Relaxed structures: Zn2SSe

In Zn2SSe, every Zn atom was replaced by Mg, Cd or Hg. Each began in the structure of Zn2SSe, and the atoms and the lattice relaxed within its symmetry.

Zn2SSe (Cm), relaxed in r2SCAN (VASP):
{"group": "Cm", "cell": {"a": 14.478, "b": 3.904, "c": 9.317, "beta": 105.71}, "sites": [["S", "2a", 0.0135, 0, 0.6592], ["S", "2a", 0.1813, 0.5, 0.9839], ["S", "2a", 0.4032, 0, 0.928], ["Se", "2a", 0.0684, 0, 0.2597], ["Se", "2a", 0.2346, 0.5, 0.6027], ["Se", "2a", 0.3478, 0, 0.3168], ["Zn", "2a", 0.0554, 0.5, 0.1003], ["Zn", "2a", 0.1063, 0.5, 0.7279], ["Zn", "2a", 0.2226, 0, 0.4442], ["Zn", "2a", 0.277, 0, 0.0448], ["Zn", "2a", 0.392, 0.5, 0.7828], ["Zn", "2a", 0.4479, 0.5, 0.3997]]}

Zn2SSe (Cm), relaxed in PBE (VASP):
{"group": "Cm", "cell": {"a": 14.647, "b": 3.949, "c": 9.426, "beta": 105.66}, "sites": [["S", "2a", 0.0137, 0, 0.6592], ["S", "2a", 0.1812, 0.5, 0.9836], ["S", "2a", 0.4034, 0, 0.9281], ["Se", "2a", 0.0684, 0, 0.2599], ["Se", "2a", 0.2349, 0.5, 0.6029], ["Se", "2a", 0.3476, 0, 0.3165], ["Zn", "2a", 0.0554, 0.5, 0.1004], ["Zn", "2a", 0.1064, 0.5, 0.728], ["Zn", "2a", 0.2224, 0, 0.4441], ["Zn", "2a", 0.2769, 0, 0.0443], ["Zn", "2a", 0.3923, 0.5, 0.7831], ["Zn", "2a", 0.4475, 0.5, 0.3999]]}

Zn2SSe (Cm), relaxed in vdW-DF-C09 (SIESTA):
{"group": "Cm", "cell": {"a": 14.538, "b": 3.916, "c": 9.368, "beta": 105.72}, "sites": [["S", "2a", 0.0136, 0, 0.6601], ["S", "2a", 0.1813, 0.5, 0.9837], ["S", "2a", 0.4033, 0, 0.9281], ["Se", "2a", 0.068, 0, 0.2599], ["Se", "2a", 0.2347, 0.5, 0.6034], ["Se", "2a", 0.3477, 0, 0.3151], ["Zn", "2a", 0.0556, 0.5, 0.0996], ["Zn", "2a", 0.1061, 0.5, 0.7284], ["Zn", "2a", 0.2229, 0, 0.4436], ["Zn", "2a", 0.2765, 0, 0.0423], ["Zn", "2a", 0.3924, 0.5, 0.7838], ["Zn", "2a", 0.4479, 0.5, 0.4019]]}

Mg2SSe (Cm), relaxed in r2SCAN (VASP):
{"group": "Cm", "cell": {"a": 15.042, "b": 4.117, "c": 9.742, "beta": 104.67}, "sites": [["Mg", "2a", 0.055, 0.5, 0.1015], ["Mg", "2a", 0.105, 0.5, 0.7283], ["Mg", "2a", 0.222, 0, 0.4452], ["Mg", "2a", 0.2757, 0, 0.0453], ["Mg", "2a", 0.3913, 0.5, 0.7847], ["Mg", "2a", 0.4467, 0.5, 0.3998], ["S", "2a", 0.0141, 0, 0.6584], ["S", "2a", 0.1819, 0.5, 0.9823], ["S", "2a", 0.4043, 0, 0.9277], ["Se", "2a", 0.0696, 0, 0.2591], ["Se", "2a", 0.2357, 0.5, 0.6027], ["Se", "2a", 0.3486, 0, 0.315]]}

Mg2SSe (Cm), relaxed in PBE (VASP):
{"group": "Cm", "cell": {"a": 15.152, "b": 4.15, "c": 9.819, "beta": 104.61}, "sites": [["Mg", "2a", 0.0548, 0.5, 0.1012], ["Mg", "2a", 0.1049, 0.5, 0.7286], ["Mg", "2a", 0.222, 0, 0.4452], ["Mg", "2a", 0.2756, 0, 0.0448], ["Mg", "2a", 0.3915, 0.5, 0.785], ["Mg", "2a", 0.4467, 0.5, 0.4004], ["S", "2a", 0.0142, 0, 0.6587], ["S", "2a", 0.1819, 0.5, 0.9821], ["S", "2a", 0.4044, 0, 0.9275], ["Se", "2a", 0.0695, 0, 0.259], ["Se", "2a", 0.2358, 0.5, 0.6029], ["Se", "2a", 0.3487, 0, 0.3146]]}

Mg2SSe (Cm), relaxed in vdW-DF-C09 (SIESTA):
{"group": "Cm", "cell": {"a": 15.11, "b": 4.155, "c": 9.797, "beta": 104.4}, "sites": [["Mg", "2a", 0.0549, 0.5, 0.1021], ["Mg", "2a", 0.1048, 0.5, 0.7289], ["Mg", "2a", 0.2218, 0, 0.4452], ["Mg", "2a", 0.2759, 0, 0.0451], ["Mg", "2a", 0.391, 0.5, 0.7845], ["Mg", "2a", 0.4461, 0.5, 0.4004], ["S", "2a", 0.0145, 0, 0.6585], ["S", "2a", 0.1825, 0.5, 0.9826], ["S", "2a", 0.4048, 0, 0.927], ["Se", "2a", 0.0693, 0, 0.2591], ["Se", "2a", 0.2356, 0.5, 0.6024], ["Se", "2a", 0.3488, 0, 0.3143]]}

Cd2SSe (Cm), relaxed in vdW-DF-C09 (SIESTA):
{"group": "Cm", "cell": {"a": 15.621, "b": 4.23, "c": 10.077, "beta": 105.39}, "sites": [["Cd", "2a", 0.0559, 0.5, 0.1012], ["Cd", "2a", 0.1058, 0.5, 0.7282], ["Cd", "2a", 0.2225, 0, 0.4441], ["Cd", "2a", 0.2771, 0, 0.044], ["Cd", "2a", 0.3914, 0.5, 0.7832], ["Cd", "2a", 0.4471, 0.5, 0.4003], ["S", "2a", 0.0138, 0, 0.6592], ["S", "2a", 0.1822, 0.5, 0.9842], ["S", "2a", 0.404, 0, 0.9279], ["Se", "2a", 0.0681, 0, 0.26], ["Se", "2a", 0.2345, 0.5, 0.6031], ["Se", "2a", 0.3477, 0, 0.3146]]}

Hg2SSe (Cm), relaxed in r2SCAN (VASP):
{"group": "Cm", "cell": {"a": 15.85, "b": 4.288, "c": 10.225, "beta": 105.46}, "sites": [["Hg", "2a", 0.0565, 0.5, 0.1026], ["Hg", "2a", 0.1059, 0.5, 0.7276], ["Hg", "2a", 0.2232, 0, 0.4423], ["Hg", "2a", 0.2772, 0, 0.0437], ["Hg", "2a", 0.3892, 0.5, 0.783], ["Hg", "2a", 0.4475, 0.5, 0.4026], ["S", "2a", 0.0135, 0, 0.6598], ["S", "2a", 0.1821, 0.5, 0.984], ["S", "2a", 0.4041, 0, 0.9281], ["Se", "2a", 0.0682, 0, 0.2603], ["Se", "2a", 0.2342, 0.5, 0.6013], ["Se", "2a", 0.3485, 0, 0.3146]]}

Hg2SSe (Cm), relaxed in PBE (VASP):
{"group": "Cm", "cell": {"a": 16.041, "b": 4.339, "c": 10.345, "beta": 105.46}, "sites": [["Hg", "2a", 0.0556, 0.5, 0.1022], ["Hg", "2a", 0.1064, 0.5, 0.7276], ["Hg", "2a", 0.2229, 0, 0.4432], ["Hg", "2a", 0.2767, 0, 0.0444], ["Hg", "2a", 0.3903, 0.5, 0.7831], ["Hg", "2a", 0.4473, 0.5, 0.4014], ["S", "2a", 0.0138, 0, 0.6591], ["S", "2a", 0.1817, 0.5, 0.9839], ["S", "2a", 0.4037, 0, 0.928], ["Se", "2a", 0.0685, 0, 0.2603], ["Se", "2a", 0.2348, 0.5, 0.6018], ["Se", "2a", 0.3483, 0, 0.315]]}

Hg2SSe (Cm), relaxed in vdW-DF-C09 (SIESTA):
{"group": "Cm", "cell": {"a": 15.709, "b": 4.287, "c": 10.185, "beta": 105.01}, "sites": [["Hg", "2a", 0.056, 0.5, 0.1017], ["Hg", "2a", 0.1048, 0.5, 0.7309], ["Hg", "2a", 0.2227, 0, 0.4417], ["Hg", "2a", 0.2777, 0, 0.0424], ["Hg", "2a", 0.388, 0.5, 0.7827], ["Hg", "2a", 0.4474, 0.5, 0.4056], ["S", "2a", 0.0141, 0, 0.6612], ["S", "2a", 0.1837, 0.5, 0.9849], ["S", "2a", 0.4051, 0, 0.9259], ["Se", "2a", 0.0677, 0, 0.2593], ["Se", "2a", 0.2331, 0.5, 0.6005], ["Se", "2a", 0.3495, 0, 0.3131]]}
